Relaxed structures: HfS2Cl2

In a sheet of HfS2Cl2, one Cl atom in 12 was replaced by Te or I. All runs used one cell of 30 atoms, in which the atoms and the in-plane lattice relaxed.

A sheet of HfS2Cl2, relaxed in HSE06 (VASP):
30
Lattice="9.5987 5.8728 0 -9.5987 5.8728 0 0 0 16.9883" pbc="T T F"
S -9.465 5.873 6.524
S -3.066 5.873 6.524
S 3.334 5.873 6.524
Cl -1.994 2.518 7.015
Cl -5.194 3.355 7.015
Cl 1.205 3.355 7.015
Cl -5.194 8.39 7.015
Cl 1.205 8.39 7.015
Cl -1.994 9.228 7.015
S -7.821 5.873 7.747
S -1.422 5.873 7.747
S 4.977 5.873 7.747
Hf 0 1.686 8.494
Hf -3.2 4.187 8.494
Hf 3.2 4.187 8.494
Hf -3.2 7.559 8.494
Hf 3.2 7.559 8.494
Hf 0 10.06 8.494
S -4.977 5.873 9.241
S 1.422 5.873 9.241
S 7.821 5.873 9.241
Cl 1.994 2.518 9.973
Cl -1.205 3.355 9.973
Cl 5.194 3.355 9.973
Cl -1.205 8.39 9.973
Cl 5.194 8.39 9.973
Cl 1.994 9.228 9.973
S -3.334 5.873 10.464
S 3.066 5.873 10.464
S 9.465 5.873 10.464

A sheet of HfS2Cl2, relaxed in PBEsol (VASP):
30
Lattice="9.4377 5.8303 0 -9.4377 5.8303 0 0 0 16.9883" pbc="T T F"
S -9.285 5.83 6.524
S -2.993 5.83 6.524
S 3.299 5.83 6.524
Cl -1.968 2.49 7.013
Cl -5.113 3.34 7.013
Cl 1.178 3.34 7.013
Cl -5.113 8.321 7.013
Cl 1.178 8.321 7.013
Cl -1.968 9.17 7.013
S -7.64 5.83 7.777
S -1.348 5.83 7.777
S 4.944 5.83 7.777
Hf 0 1.677 8.494
Hf -3.146 4.154 8.494
Hf 3.146 4.154 8.494
Hf -3.146 7.507 8.494
Hf 3.146 7.507 8.494
Hf 0 9.984 8.494
S -4.944 5.83 9.212
S 1.348 5.83 9.212
S 7.64 5.83 9.212
Cl 1.968 2.49 9.975
Cl -1.178 3.34 9.975
Cl 5.113 3.34 9.975
Cl -1.178 8.321 9.975
Cl 5.113 8.321 9.975
Cl 1.968 9.17 9.975
S -3.299 5.83 10.464
S 2.993 5.83 10.464
S 9.285 5.83 10.464

A sheet of HfS2Cl2, relaxed in r2SCAN (VASP):
30
Lattice="9.569 5.8912 0 -9.569 5.8912 0 0 0 16.9883" pbc="T T F"
S -9.442 5.891 6.516
S -3.062 5.891 6.516
S 3.317 5.891 6.516
Cl -2.009 2.517 7.017
Cl -5.199 3.374 7.017
Cl 1.18 3.374 7.017
Cl -5.199 8.408 7.017
Cl 1.18 8.408 7.017
Cl -2.009 9.265 7.017
S -7.783 5.891 7.737
S -1.404 5.891 7.737
S 4.975 5.891 7.737
Hf 0 1.689 8.494
Hf -3.19 4.202 8.494
Hf 3.19 4.202 8.494
Hf -3.19 7.581 8.494
Hf 3.19 7.581 8.494
Hf 0 10.093 8.494
S -4.975 5.891 9.251
S 1.404 5.891 9.251
S 7.783 5.891 9.251
Cl 2.009 2.517 9.971
Cl -1.18 3.374 9.971
Cl 5.199 3.374 9.971
Cl -1.18 8.408 9.971
Cl 5.199 8.408 9.971
Cl 2.009 9.265 9.971
S -3.317 5.891 10.472
S 3.062 5.891 10.472
S 9.442 5.891 10.472

Te substituting for Cl in a sheet of HfS2Cl2, 1 in 12, spin-polarized, relaxed in HSE06 (VASP):
30
Lattice="9.634 5.8466 0 -9.6976 5.9498 0 0 0 16.9883" pbc="T T F"
S -9.601 5.915 6.507
S -3.083 5.919 6.54
S 3.313 5.889 6.495
Cl -5.247 8.488 6.95
Cl 1.212 3.339 6.986
Cl -5.257 3.367 7.003
Cl 1.142 8.374 7.009
Cl -2.052 9.281 7.009
Cl -2.008 2.566 7.132
S -7.91 5.897 7.669
S 4.967 5.906 7.702
S -1.486 5.916 7.823
Hf 3.226 4.182 8.441
Hf 0.059 1.658 8.486
Hf -3.303 4.266 8.543
Hf -3.287 7.628 8.475
Hf 3.156 7.563 8.462
Hf -0.053 10.085 8.473
S -5.124 5.973 9.145
S 1.395 5.809 9.218
S 7.904 5.863 9.293
Cl 2.113 2.456 9.901
Cl 5.236 3.398 9.913
Cl 1.947 9.216 9.941
Cl -1.286 8.441 9.972
Cl 5.139 8.402 9.985
Te -1.166 3.503 10.431
S 3.053 5.857 10.417
S -0.103 11.739 10.448
S -3.55 5.999 10.455

Te substituting for Cl in a sheet of HfS2Cl2, 1 in 12, spin-polarized, relaxed in PBEsol (VASP):
30
Lattice="9.4548 5.7804 0 -9.5356 5.9126 0 0 0 16.9883" pbc="T T F"
S 3.248 5.834 6.522
S -9.421 5.878 6.513
S -3.039 5.879 6.518
Cl -5.172 8.411 6.945
Cl -5.182 3.338 7.001
Cl 1.194 3.301 6.974
Cl 1.086 8.273 7.038
Cl -2.041 9.224 7.009
Cl -1.987 2.534 7.114
S -7.731 5.863 7.712
S 4.912 5.855 7.744
S -1.427 5.874 7.812
Hf 3.166 4.118 8.449
Hf 0.047 1.657 8.494
Hf -3.243 4.227 8.526
Hf 3.079 7.502 8.481
Hf -3.242 7.564 8.471
Hf -0.076 10.006 8.487
S -5.092 5.917 9.11
S 1.292 5.695 9.208
S 7.693 5.804 9.265
Cl 2.101 2.397 9.909
Cl 5.157 3.368 9.918
Cl -1.271 8.348 9.974
Cl 5.052 8.31 9.989
Cl 1.898 9.142 9.963
Te -1.044 3.614 10.352
S 2.954 5.788 10.424
S -3.501 5.928 10.439
S 9.376 5.743 10.465

Te substituting for Cl in a sheet of HfS2Cl2, 1 in 12, spin-polarized, relaxed in r2SCAN (VASP):
30
Lattice="9.6039 5.861 0 -9.6697 5.9684 0 0 0 16.9883" pbc="T T F"
S -9.582 5.935 6.501
S -3.085 5.936 6.526
S 3.297 5.905 6.492
Cl -5.255 8.505 6.948
Cl -5.261 3.382 7.004
Cl 1.188 3.355 6.988
Cl 1.116 8.388 7.014
Cl -2.069 9.318 7.01
Cl -2.024 2.565 7.132
S -7.876 5.918 7.661
S 4.967 5.922 7.697
S -1.47 5.935 7.806
Hf 3.217 4.192 8.441
Hf 0.055 1.663 8.49
Hf -3.288 4.279 8.545
Hf -3.28 7.646 8.472
Hf 3.146 7.585 8.465
Hf -0.057 10.116 8.473
S -5.125 5.985 9.149
S 1.375 5.819 9.228
S 7.862 5.878 9.305
Cl 2.13 2.452 9.899
Cl 5.24 3.413 9.91
Cl 1.96 9.249 9.943
Cl 5.144 8.417 9.987
Cl -1.262 8.451 9.968
Te -1.126 3.544 10.428
S 3.046 5.871 10.426
S -3.537 6.016 10.461
S -0.102 11.769 10.458

I substituting for Cl in a sheet of HfS2Cl2, 1 in 12, relaxed in HSE06 (VASP):
30
Lattice="9.6758 5.8517 0 -9.7295 5.938 0 0 0 16.9883" pbc="T T F"
S -9.626 5.932 6.523
S -3.122 5.902 6.53
S 3.353 5.883 6.475
Cl 1.22 3.33 7.01
Cl -5.26 3.38 6.99
Cl 1.171 8.394 6.983
Cl -5.26 8.482 6.953
Cl -2.046 9.267 6.997
Cl -2.004 2.561 7.174
S -7.943 5.901 7.693
S 4.991 5.902 7.707
S -1.517 5.907 7.804
Hf 3.24 4.191 8.444
Hf 0.062 1.653 8.524
Hf -3.328 4.261 8.538
Hf -3.295 7.625 8.465
Hf 3.185 7.564 8.451
Hf -0.04 10.068 8.47
S 1.437 5.849 9.182
S -5.129 5.968 9.159
S 7.951 5.836 9.286
Cl 2.122 2.457 9.919
Cl 5.258 3.395 9.915
Cl 1.954 9.212 9.932
Cl -1.28 8.419 9.955
Cl 5.132 8.414 9.966
I -1.182 3.463 10.444
S 3.07 5.869 10.418
S -3.545 5.985 10.456
S -0.104 11.713 10.461

I substituting for Cl in a sheet of HfS2Cl2, 1 in 12, relaxed in PBEsol (VASP):
30
Lattice="9.5135 5.8109 0 -9.562 5.8895 0 0 0 16.9883" pbc="T T F"
S 3.32 5.839 6.478
S -9.442 5.884 6.524
S -3.051 5.857 6.526
Cl 1.193 3.315 7.009
Cl -5.175 3.357 6.987
Cl 1.147 8.321 6.986
Cl -5.173 8.408 6.951
Cl -2.014 9.207 6.996
Cl -1.977 2.53 7.166
S -7.755 5.853 7.724
S 4.958 5.859 7.739
S -1.442 5.858 7.825
Hf 3.186 4.158 8.448
Hf 0.06 1.646 8.523
Hf -3.272 4.224 8.531
Hf 3.133 7.511 8.455
Hf -3.236 7.568 8.464
Hf -0.036 9.991 8.472
S -5.09 5.922 9.128
S 1.364 5.805 9.157
S 7.766 5.799 9.26
Cl 2.096 2.429 9.921
Cl 5.178 3.38 9.919
Cl 1.932 9.155 9.938
Cl -1.248 8.343 9.957
Cl 5.061 8.34 9.967
I -1.148 3.455 10.435
S 2.998 5.826 10.423
S -3.501 5.931 10.452
S -0.121 11.627 10.465

I substituting for Cl in a sheet of HfS2Cl2, 1 in 12, relaxed in r2SCAN (VASP):
30
Lattice="9.6488 5.8713 0 -9.6999 5.954 0 0 0 16.9883" pbc="T T F"
S -3.117 5.917 6.52
S 3.343 5.901 6.465
S -9.606 5.951 6.517
Cl -5.262 3.397 6.989
Cl 1.193 3.35 7.015
Cl 1.151 8.413 6.982
Cl -5.264 8.498 6.952
Cl -2.058 9.302 6.997
Cl -2.018 2.56 7.179
S -7.907 5.919 7.683
S 4.993 5.919 7.699
S -1.498 5.923 7.795
Hf 3.231 4.207 8.444
Hf 3.18 7.587 8.45
Hf 0.061 1.657 8.528
Hf -3.318 4.275 8.54
Hf -3.285 7.645 8.463
Hf -0.038 10.099 8.468
S 1.423 5.873 9.186
S -5.129 5.984 9.164
S 7.914 5.855 9.298
Cl 2.138 2.459 9.917
Cl 5.264 3.413 9.912
Cl 1.972 9.25 9.928
Cl -1.252 8.431 9.952
Cl 5.138 8.431 9.965
S 3.066 5.887 10.426
I -1.156 3.483 10.459
S -3.533 6.003 10.464
S -0.095 11.743 10.469
